Computed properties of Ca2AgGe (P4/mmm)

This crystal was built from Ca2CdGe (Fmmm; itself made from CaIn by substitution) by replacing Cd by Ag.

How was it computed?
We optimised the atoms and lattice with plane-wave PBE in Quantum ESPRESSO, keeping the symmetry. For comparison we relaxed it with the machine-learned potential SevenNet-l3i5.

Computing times, on virtual CPUs of a shared server
Method | k-points | One run
PBE (Quantum ESPRESSO) | 7×7×7 | 2.2 min on 8 CPUs
SevenNet-l3i5 | n/a | 1 s on 1 CPU
One run is the wall time to compute the 8-atom cell from scratch, at fixed geometry with those k-points, plus any analysis of its bands, orbitals and charges, which differs between methods.

The density of states is a broadened average over interpolated bands, and can be 20% or more from the value at the Fermi level itself. A review of the runs doubts the density of states, as the average over energy may be far from the value at the Fermi level itself, and can even change the other way.

Where are the atoms?
The crystal is tetragonal, P4/mmm (No. 123), with a = 5.245 Å, c = 3.573 Å. Its sites are Ca 2e (0, 1/2, 1/2); Ge 1a (0, 0, 0); Ag 1c (1/2, 1/2, 0).

What does the calculation predict?
Method | Formation energy (eV/atom) | Volume per atom (Å³) | Bulk modulus (GPa) | Density of states within 0.4 eV of E_F (states/eV per atom)
PBE | −0.470 | 24.58 | n/a | 0.39
SevenNet-l3i5 | −0.471 | 24.89 | 43 | n/a

It has no band gap in PBE.

What is known of its stability?
At 0 K, SevenNet-l3i5 finds a vibration that is very soft or unstable.